Relaxed structures: VPtSi

Films of VPtSi with (110) faces were cut to different thicknesses. Each has the bulk's composition, and bare surfaces. Indices refer to the conventional cell of the ordered crystal (F-43m). The in-plane lattice was held at the bulk's, and all atoms relaxed.

The (110) surface of VPtSi (F-43m), 4.1 Å film, spin-polarized, relaxed in PBE (VASP):
6
Lattice="5.8185 0 0 0 4.1143 0 0 0 15.0605" pbc="T T F"
Si 1.454 0 6.511
V 4.357 0 6.596
Pt 2.917 2.057 6.573
Pt 0.008 0 8.488
V 1.447 2.057 8.465
Si 4.363 2.057 8.55

The (110) surface of VPtSi (F-43m), 6.2 Å film, spin-polarized, relaxed in PBE (VASP) (doubtful):
9
Lattice="5.8185 0 0 0 4.1143 0 0 0 17.121" pbc="T T F"
Si 1.502 0 6.535
V 4.394 0 6.49
Pt 2.917 2.057 6.645
Pt 5.766 0 8.561
V 1.345 2.057 8.561
Si 4.355 2.057 8.561
Pt 2.917 2.057 10.476
Si 1.502 0 10.586
V 4.394 0 10.631

The (110) surface of VPtSi (F-43m), 8.2 Å film, spin-polarized, relaxed in PBE (VASP):
12
Lattice="5.8185 0 0 0 4.1143 0 0 0 19.1815" pbc="T T F"
V 4.44 0 6.447
Si 1.444 0 6.552
Pt 2.916 2.057 6.637
V 1.39 2.057 8.545
Si 4.378 2.057 8.522
Pt 5.797 0 8.659
Pt 2.888 2.057 10.522
V 4.299 0 10.637
Si 1.468 0 10.66
Pt 0.007 0 12.545
Si 4.353 2.057 12.63
V 1.531 2.057 12.735

The (110) surface of VPtSi (F-43m), 10.3 Å film, spin-polarized, relaxed in PBE (VASP) (doubtful):
15
Lattice="5.8185 0 0 0 4.1143 0 0 0 21.2421" pbc="T T F"
V 4.447 0 6.447
Si 1.452 0 6.538
Pt 2.921 2.057 6.651
Si 4.37 2.057 8.545
Pt 5.796 0 8.644
V 1.399 2.057 8.561
Si 1.464 0 10.621
V 4.319 0 10.621
Pt 2.906 2.057 10.621
Pt 5.796 0 12.598
V 1.399 2.057 12.681
Si 4.37 2.057 12.697
Pt 2.921 2.057 14.591
Si 1.452 0 14.704
V 4.447 0 14.795
